Relaxed structures: Pt7Cu

Hydrostatic pressure was applied to Pt7Cu. The atoms and the lattice relaxed at each pressure.

Pt7Cu (Fm-3m), relaxed in rMS-RPBEl (VASP):
{"group": "Fm-3m", "cell": {"a": 7.755}, "sites": [["Cu", "4b", 0, 0, 0.5], ["Pt", "4a", 0, 0, 0], ["Pt", "24d", 0, 0.25, 0.25]]}

Pt7Cu (Fm-3m), at 2.5 GPa, relaxed in r2SCAN (VASP):
{"group": "Fm-3m", "cell": {"a": 7.788}, "sites": [["Cu", "4b", 0, 0, 0.5], ["Pt", "4a", 0, 0, 0], ["Pt", "24d", 0, 0.25, 0.25]]}

Pt7Cu (Fm-3m), at 2.5 GPa, relaxed in PBEsol (VASP):
{"group": "Fm-3m", "cell": {"a": 7.737}, "sites": [["Cu", "4b", 0, 0, 0.5], ["Pt", "4a", 0, 0, 0], ["Pt", "24d", 0, 0.25, 0.25]]}

Pt7Cu (Fm-3m), at 2.5 GPa, relaxed in rMS-RPBEl (VASP):
{"group": "Fm-3m", "cell": {"a": 7.732}, "sites": [["Cu", "4b", 0, 0, 0.5], ["Pt", "4a", 0, 0, 0], ["Pt", "24d", 0, 0.25, 0.25]]}

Pt7Cu (Fm-3m), at 5 GPa, relaxed in r2SCAN (VASP):
{"group": "Fm-3m", "cell": {"a": 7.765}, "sites": [["Cu", "4b", 0, 0, 0.5], ["Pt", "4a", 0, 0, 0], ["Pt", "24d", 0, 0.25, 0.25]]}

Pt7Cu (Fm-3m), at 5 GPa, relaxed in PBEsol (VASP):
{"group": "Fm-3m", "cell": {"a": 7.715}, "sites": [["Cu", "4b", 0, 0, 0.5], ["Pt", "4a", 0, 0, 0], ["Pt", "24d", 0, 0.25, 0.25]]}

Pt7Cu (Fm-3m), at 5 GPa, relaxed in rMS-RPBEl (VASP):
{"group": "Fm-3m", "cell": {"a": 7.71}, "sites": [["Cu", "4b", 0, 0, 0.5], ["Pt", "4a", 0, 0, 0], ["Pt", "24d", 0, 0.25, 0.25]]}

Pt7Cu (Fm-3m), at 10 GPa, relaxed in r2SCAN (VASP):
{"group": "Fm-3m", "cell": {"a": 7.722}, "sites": [["Cu", "4b", 0, 0, 0.5], ["Pt", "4a", 0, 0, 0], ["Pt", "24d", 0, 0.25, 0.25]]}

Pt7Cu (Fm-3m), at 10 GPa, relaxed in PBEsol (VASP):
{"group": "Fm-3m", "cell": {"a": 7.675}, "sites": [["Cu", "4b", 0, 0, 0.5], ["Pt", "4a", 0, 0, 0], ["Pt", "24d", 0, 0.25, 0.25]]}

Pt7Cu (Fm-3m), at 10 GPa, relaxed in rMS-RPBEl (VASP):
{"group": "Fm-3m", "cell": {"a": 7.669}, "sites": [["Cu", "4b", 0, 0, 0.5], ["Pt", "4a", 0, 0, 0], ["Pt", "24d", 0, 0.25, 0.25]]}
